Relaxed structures: Mg4S2SeTe

One point defect at a time was put into Mg4S2SeTe: S vacancy; Se vacancy. The perfect cell has 32 atoms. Its lattice was held, and the atoms relaxed.

A neutral S vacancy in Mg4S2SeTe (Cmmm), 32-atom cell, relaxed in PBEsol (GPAW):
{"group": "C2/m", "cell": {"a": 15.439, "b": 7.721, "c": 13.339, "beta": 125.36}, "sites": [["Mg", "4i", 0.1284, 0.5, 0.2494], ["Mg", "4i", 0.1285, 0, 0.2478], ["Mg", "4i", 0.1305, 0.5, 0.7474], ["Mg", "4i", 0.14, 0, 0.7635], ["Mg", "8j", 0.1259, 0.2496, 0.0039], ["Mg", "8j", 0.1304, 0.2544, 0.5072], ["S", "2a", 0, 0, 0], ["S", "2b", 0, 0.5, 0], ["S", "2d", 0, 0.5, 0.5], ["S", "4i", 0.2481, 0.5, 0.9972], ["S", "4i", 0.2496, 0.5, 0.4993], ["Se", "8j", 0.2482, 0.2504, 0.2491], ["Te", "8j", 0.001, 0.2478, 0.7475]]}

A neutral Se vacancy in Mg4S2SeTe (Cmmm), 32-atom cell, relaxed in PBEsol (GPAW):
{"group": "Fmmm", "cell": {"a": 7.721, "b": 15.439, "c": 21.757}, "sites": [["Mg", "8i", 0, 0, 0.1175], ["Mg", "8i", 0, 0, 0.3773], ["Mg", "16k", 0.25, 0.13, 0.25], ["Mg", "16m", 0, 0.2487, 0.1269], ["Mg", "16o", 0.2348, 0.1142, 0], ["S", "32p", 0.2478, 0.1239, 0.1241], ["Se", "4b", 0, 0, 0.5], ["Se", "8c", 0, 0.25, 0.25], ["Te", "8h", 0, 0.2468, 0.5], ["Te", "8i", 0, 0, 0.2487]]}
